Cubic LaCoCu12 from first principles

The starting structure is Materials Project mp-13486.

Method
VASP relaxed the atoms and the lattice in PBE, with PBE PAW potentials (Co, Cu, La), a 520 eV cutoff, Gaussian smearing of 0.1 eV and 4×4×4 k-points along the computed cell's own vectors. The spins are collinear and spin–orbit coupling is left out, so no moment has an orbital part. An atom's moment is the part within a sphere round it, so the atoms' moments needn't add up to the cell's. In a test, such moments on V to Ni lay typically 0.2 to 0.4 μB from measured ordered moments. In a test, a search of spin orders like the one below ended with antiparallel spins for three in four known antiferromagnets, and with parallel ones for seven in eight ferromagnets.

Computing times, on virtual CPUs of a shared server
Method | k-points | Work | Runs | Total CPU time
PBE (VASP) | 4×4×4 | 1 cell of 28 atoms, relaxed | 5 | 4.5 h
A total includes any relaxation, mostly from another method's geometry, and further runs for band edges, spin states, other properties or references, whose cells and meshes can differ.

The PBE formation energy is against the pure elements, each relaxed by the same method, and has no fitted corrections. In a test on known compounds, such values lay typically 0.05 eV per atom from measured enthalpies, and over 0.18 in one case of ten. It doesn't show whether the crystal is stable against other compounds.

Results
Net spin moment of the 28-atom cell: PBE gives 0.00 μB
Formation energy: PBE gives −0.069 eV/atom
Volume: PBE gives 13.89 Å³ per atom

In PBE the state given has antiparallel spins that cancel, and no gap or one of under 0.1 eV. Its spins started with sizes of 2.5 μB on Co. The crystal was first relaxed from a start with parallel spins, and one other pattern of signs was then tried at that geometry. That lay 14 meV per atom of Co below the first state, so it was relaxed in its turn and is the one given. The first had no atom with a moment of 0.1 μB or more, with a net moment of 0.00 μB for this cell. An order that wasn't tried may lie lower. The relaxation kept the symmetry of the atoms and their starting spins. Any distortions of under 0.02 Å were then averaged out.

Structure
The crystal is cubic (Fm-3c). Its 28-atom cell in fractional coordinates:
a, b, c = 8.193, 8.193, 8.193 Å; α, β, γ = 60°, 60°, 60°
Co 0 0 0
Co 0.5 0.5 0.5
Cu 0.7041 0.9378 0.2959
Cu 0.9378 0.7041 0.0622
Cu 0.0622 0.2959 0.9378
Cu 0.7959 0.5622 0.4378
Cu 0.5622 0.7959 0.2041
Cu 0.2041 0.5622 0.7959
Cu 0.7959 0.4378 0.2041
Cu 0.5622 0.4378 0.7959
Cu 0.2041 0.7959 0.4378
Cu 0.9378 0.0622 0.2959
Cu 0.2959 0.9378 0.0622
Cu 0.0622 0.7041 0.2959
Cu 0.0622 0.9378 0.7041
Cu 0.2959 0.7041 0.9378
Cu 0.7041 0.0622 0.9378
Cu 0.7041 0.2959 0.0622
Cu 0.9378 0.2959 0.7041
Cu 0.4378 0.7959 0.5622
Cu 0.4378 0.2041 0.7959
Cu 0.7959 0.2041 0.5622
Cu 0.4378 0.5622 0.2041
Cu 0.2041 0.4378 0.5622
Cu 0.5622 0.2041 0.4378
Cu 0.2959 0.0622 0.7041
La 0.75 0.75 0.75
La 0.25 0.25 0.25

Spin moments in μB, in the same order of atoms:
PBE: 0.94 −0.94 0.01 0.01 0.01 −0.01 −0.01 −0.01 −0.01 −0.01 −0.01 0.01 0.01 0.01 0.01 0.01 0.01 0.01 0.01 −0.01 −0.01 −0.01 −0.01 −0.01 −0.01 0.01 0.00 0.00